Relaxed structures: Al4AsS3

A uniaxial stress strained Al4AsS3 along [001]. Positive strain is tensile. The atoms and the rest of the lattice relaxed, so that the only stress is the imposed one.

Al4AsS3 (I4/mmm), relaxed in TM (VASP):
{"group": "I4/mmm", "cell": {"a": 5.132, "c": 10.237}, "sites": [["Al", "4c", 0, 0.5, 0], ["Al", "4e", 0, 0, 0.2507], ["As", "2a", 0, 0, 0], ["S", "2b", 0, 0, 0.5], ["S", "4d", 0, 0.5, 0.25]]}

Al4AsS3 (I4/mmm), relaxed in HSEsol (our DFT code):
{"group": "I4/mmm", "cell": {"a": 5.135, "c": 10.243}, "sites": [["Al", "4c", 0, 0.5, 0], ["Al", "4e", 0, 0, 0.2507], ["As", "2a", 0, 0, 0], ["S", "2b", 0, 0, 0.5], ["S", "4d", 0, 0.5, 0.25]]}

Al4AsS3 (I4/mmm), +1.2% uniaxial strain along [001], relaxed in r2SCAN (our DFT code):
{"group": "I4/mmm", "cell": {"a": 5.161, "c": 10.461}, "sites": [["Al", "4c", 0, 0.5, 0], ["Al", "4e", 0, 0, 0.249], ["As", "2a", 0, 0, 0], ["S", "2b", 0, 0, 0.5], ["S", "4d", 0, 0.5, 0.25]]}

Al4AsS3 (I4/mmm), +1.2% uniaxial strain along [001], relaxed in PBEsol (our DFT code):
{"group": "I4/mmm", "cell": {"a": 5.137, "c": 10.394}, "sites": [["Al", "4c", 0, 0.5, 0], ["Al", "4e", 0, 0, 0.2504], ["As", "2a", 0, 0, 0], ["S", "2b", 0, 0, 0.5], ["S", "4d", 0, 0.5, 0.25]]}

Al4AsS3 (I4/mmm), +1.2% uniaxial strain along [001], relaxed in r2SCAN+rVV10 (our DFT code):
{"group": "I4/mmm", "cell": {"a": 5.149, "c": 10.43}, "sites": [["Al", "4c", 0, 0.5, 0], ["Al", "4e", 0, 0, 0.2492], ["As", "2a", 0, 0, 0], ["S", "2b", 0, 0, 0.5], ["S", "4d", 0, 0.5, 0.25]]}

Al4AsS3 (I4/mmm), +1.2% uniaxial strain along [001], relaxed in TM (VASP):
{"group": "I4/mmm", "cell": {"a": 5.117, "c": 10.359}, "sites": [["Al", "4c", 0, 0.5, 0], ["Al", "4e", 0, 0, 0.2499], ["As", "2a", 0, 0, 0], ["S", "2b", 0, 0, 0.5], ["S", "4d", 0, 0.5, 0.25]]}

Al4AsS3 (I4/mmm), +1.2% uniaxial strain along [001], relaxed in HSE06 (our DFT code):
{"group": "I4/mmm", "cell": {"a": 5.152, "c": 10.432}, "sites": [["Al", "4c", 0, 0.5, 0], ["Al", "4e", 0, 0, 0.2498], ["As", "2a", 0, 0, 0], ["S", "2b", 0, 0, 0.5], ["S", "4d", 0, 0.5, 0.25]]}

Al4AsS3 (I4/mmm), +1.2% uniaxial strain along [001], relaxed in HSEsol (our DFT code):
{"group": "I4/mmm", "cell": {"a": 5.121, "c": 10.366}, "sites": [["Al", "4c", 0, 0.5, 0], ["Al", "4e", 0, 0, 0.25], ["As", "2a", 0, 0, 0], ["S", "2b", 0, 0, 0.5], ["S", "4d", 0, 0.5, 0.25]]}

Al4AsS3 (I4/mmm), +2.4% uniaxial strain along [001], relaxed in r2SCAN (our DFT code):
{"group": "I4/mmm", "cell": {"a": 5.146, "c": 10.585}, "sites": [["Al", "4c", 0, 0.5, 0], ["Al", "4e", 0, 0, 0.248], ["As", "2a", 0, 0, 0], ["S", "2b", 0, 0, 0.5], ["S", "4d", 0, 0.5, 0.25]]}

Al4AsS3 (I4/mmm), +2.4% uniaxial strain along [001], relaxed in PBEsol (our DFT code):
{"group": "I4/mmm", "cell": {"a": 5.124, "c": 10.517}, "sites": [["Al", "4c", 0, 0.5, 0], ["Al", "4e", 0, 0, 0.2496], ["As", "2a", 0, 0, 0], ["S", "2b", 0, 0, 0.5], ["S", "4d", 0, 0.5, 0.25]]}

Al4AsS3 (I4/mmm), +2.4% uniaxial strain along [001], relaxed in r2SCAN+rVV10 (our DFT code):
{"group": "I4/mmm", "cell": {"a": 5.134, "c": 10.553}, "sites": [["Al", "4c", 0, 0.5, 0], ["Al", "4e", 0, 0, 0.2483], ["As", "2a", 0, 0, 0], ["S", "2b", 0, 0, 0.5], ["S", "4d", 0, 0.5, 0.25]]}

Al4AsS3 (I4/mmm), +2.4% uniaxial strain along [001], relaxed in TM (VASP):
{"group": "I4/mmm", "cell": {"a": 5.105, "c": 10.482}, "sites": [["Al", "4c", 0, 0.5, 0], ["Al", "4e", 0, 0, 0.249], ["As", "2a", 0, 0, 0], ["S", "2b", 0, 0, 0.5], ["S", "4d", 0, 0.5, 0.25]]}

Al4AsS3 (I4/mmm), +2.4% uniaxial strain along [001], relaxed in HSE06 (our DFT code):
{"group": "I4/mmm", "cell": {"a": 5.136, "c": 10.556}, "sites": [["Al", "4c", 0, 0.5, 0], ["Al", "4e", 0, 0, 0.2488], ["As", "2a", 0, 0, 0], ["S", "2b", 0, 0, 0.5], ["S", "4d", 0, 0.5, 0.25]]}

Al4AsS3 (I4/mmm), +2.4% uniaxial strain along [001], relaxed in HSEsol (our DFT code):
{"group": "I4/mmm", "cell": {"a": 5.105, "c": 10.489}, "sites": [["Al", "4c", 0, 0.5, 0], ["Al", "4e", 0, 0, 0.2491], ["As", "2a", 0, 0, 0], ["S", "2b", 0, 0, 0.5], ["S", "4d", 0, 0.5, 0.25]]}

Al4AsS3 (I4/mmm), +3.6% uniaxial strain along [001], relaxed in r2SCAN (our DFT code):
{"group": "I4/mmm", "cell": {"a": 5.132, "c": 10.709}, "sites": [["Al", "4c", 0, 0.5, 0], ["Al", "4e", 0, 0, 0.2469], ["As", "2a", 0, 0, 0], ["S", "2b", 0, 0, 0.5], ["S", "4d", 0, 0.5, 0.25]]}

Al4AsS3 (I4/mmm), +3.6% uniaxial strain along [001], relaxed in PBEsol (our DFT code):
{"group": "I4/mmm", "cell": {"a": 5.112, "c": 10.64}, "sites": [["Al", "4c", 0, 0.5, 0], ["Al", "4e", 0, 0, 0.2487], ["As", "2a", 0, 0, 0], ["S", "2b", 0, 0, 0.5], ["S", "4d", 0, 0.5, 0.25]]}

Al4AsS3 (I4/mmm), +3.6% uniaxial strain along [001], relaxed in r2SCAN+rVV10 (our DFT code):
{"group": "I4/mmm", "cell": {"a": 5.121, "c": 10.677}, "sites": [["Al", "4c", 0, 0.5, 0], ["Al", "4e", 0, 0, 0.2472], ["As", "2a", 0, 0, 0], ["S", "2b", 0, 0, 0.5], ["S", "4d", 0, 0.5, 0.25]]}

Al4AsS3 (I4/mmm), +3.6% uniaxial strain along [001], relaxed in TM (VASP):
{"group": "I4/mmm", "cell": {"a": 5.093, "c": 10.605}, "sites": [["Al", "4c", 0, 0.5, 0], ["Al", "4e", 0, 0, 0.248], ["As", "2a", 0, 0, 0], ["S", "2b", 0, 0, 0.5], ["S", "4d", 0, 0.5, 0.25]]}

Al4AsS3 (I4/mmm), +3.6% uniaxial strain along [001], relaxed in HSE06 (our DFT code):
{"group": "I4/mmm", "cell": {"a": 5.119, "c": 10.68}, "sites": [["Al", "4c", 0, 0.5, 0], ["Al", "4e", 0, 0, 0.2475], ["As", "2a", 0, 0, 0], ["S", "2b", 0, 0, 0.5], ["S", "4d", 0, 0.5, 0.25]]}

Al4AsS3 (I4/mmm), +3.6% uniaxial strain along [001], relaxed in HSEsol (our DFT code):
{"group": "I4/mmm", "cell": {"a": 5.088, "c": 10.612}, "sites": [["Al", "4c", 0, 0.5, 0], ["Al", "4e", 0, 0, 0.2479], ["As", "2a", 0, 0, 0], ["S", "2b", 0, 0, 0.5], ["S", "4d", 0, 0.5, 0.25]]}

Al4AsS3 (I4/mmm), +3.6% uniaxial strain along [001], other dimensions held, relaxed in r2SCAN (our DFT code):
{"group": "I4/mmm", "cell": {"a": 5.177, "c": 10.709}, "sites": [["Al", "4c", 0, 0.5, 0], ["Al", "4e", 0, 0, 0.2472], ["As", "2a", 0, 0, 0], ["S", "2b", 0, 0, 0.5], ["S", "4d", 0, 0.5, 0.25]]}

Al4AsS3 (I4/mmm), +3.6% uniaxial strain along [001], other dimensions held, relaxed in PBEsol (our DFT code):
{"group": "I4/mmm", "cell": {"a": 5.152, "c": 10.64}, "sites": [["Al", "4c", 0, 0.5, 0], ["Al", "4e", 0, 0, 0.2489], ["As", "2a", 0, 0, 0], ["S", "2b", 0, 0, 0.5], ["S", "4d", 0, 0.5, 0.25]]}

Al4AsS3 (I4/mmm), +3.6% uniaxial strain along [001], other dimensions held, relaxed in r2SCAN+rVV10 (our DFT code):
{"group": "I4/mmm", "cell": {"a": 5.165, "c": 10.677}, "sites": [["Al", "4c", 0, 0.5, 0], ["Al", "4e", 0, 0, 0.2475], ["As", "2a", 0, 0, 0], ["S", "2b", 0, 0, 0.5], ["S", "4d", 0, 0.5, 0.25]]}

Al4AsS3 (I4/mmm), +3.6% uniaxial strain along [001], other dimensions held, relaxed in TM (VASP):
{"group": "I4/mmm", "cell": {"a": 5.132, "c": 10.605}, "sites": [["Al", "4c", 0, 0.5, 0], ["Al", "4e", 0, 0, 0.2482], ["As", "2a", 0, 0, 0], ["S", "2b", 0, 0, 0.5], ["S", "4d", 0, 0.5, 0.25]]}

Al4AsS3 (I4/mmm), +3.6% uniaxial strain along [001], other dimensions held, relaxed in HSE06 (our DFT code):
{"group": "I4/mmm", "cell": {"a": 5.167, "c": 10.68}, "sites": [["Al", "4c", 0, 0.5, 0], ["Al", "4e", 0, 0, 0.2479], ["As", "2a", 0, 0, 0], ["S", "2b", 0, 0, 0.5], ["S", "4d", 0, 0.5, 0.25]]}

Al4AsS3 (I4/mmm), +3.6% uniaxial strain along [001], other dimensions held, relaxed in HSEsol (our DFT code):
{"group": "I4/mmm", "cell": {"a": 5.135, "c": 10.612}, "sites": [["Al", "4c", 0, 0.5, 0], ["Al", "4e", 0, 0, 0.2482], ["As", "2a", 0, 0, 0], ["S", "2b", 0, 0, 0.5], ["S", "4d", 0, 0.5, 0.25]]}
